Relaxed structures: LiRhO2

In LiRhO2, every Li atom was replaced by Na or K. Each began in the structure of LiRhO2, and the atoms and the lattice relaxed within its symmetry.

LiRhO2 (Fd-3m), relaxed in r2SCAN (VASP):
{"group": "Fd-3m", "origin": 2, "cell": {"a": 8.477}, "sites": [["Li", "16c", 0, 0, 0], ["O", "32e", 0.0067, 0.0067, 0.7433], ["Rh", "16d", 0, 0, 0.5]]}

LiRhO2 (Fd-3m), relaxed in PBEsol (VASP):
{"group": "Fd-3m", "origin": 2, "cell": {"a": 8.461}, "sites": [["Li", "16c", 0, 0, 0], ["O", "32e", 0.008, 0.008, 0.742], ["Rh", "16d", 0, 0, 0.5]]}

NaRhO2 (Fd-3m), relaxed in r2SCAN (VASP):
{"group": "Fd-3m", "origin": 2, "cell": {"a": 8.817}, "sites": [["Na", "16c", 0, 0, 0], ["O", "32e", 0.0156, 0.0156, 0.7344], ["Rh", "16d", 0, 0, 0.5]]}

NaRhO2 (Fd-3m), relaxed in PBEsol (VASP):
{"group": "Fd-3m", "origin": 2, "cell": {"a": 8.809}, "sites": [["Na", "16c", 0, 0, 0], ["O", "32e", 0.0173, 0.0173, 0.7327], ["Rh", "16d", 0, 0, 0.5]]}

KRhO2 (Fd-3m), relaxed in PBEsol (VASP):
{"group": "Fd-3m", "origin": 2, "cell": {"a": 9.191}, "sites": [["K", "16c", 0, 0, 0], ["O", "32e", 0.0259, 0.0259, 0.7241], ["Rh", "16d", 0, 0, 0.5]]}
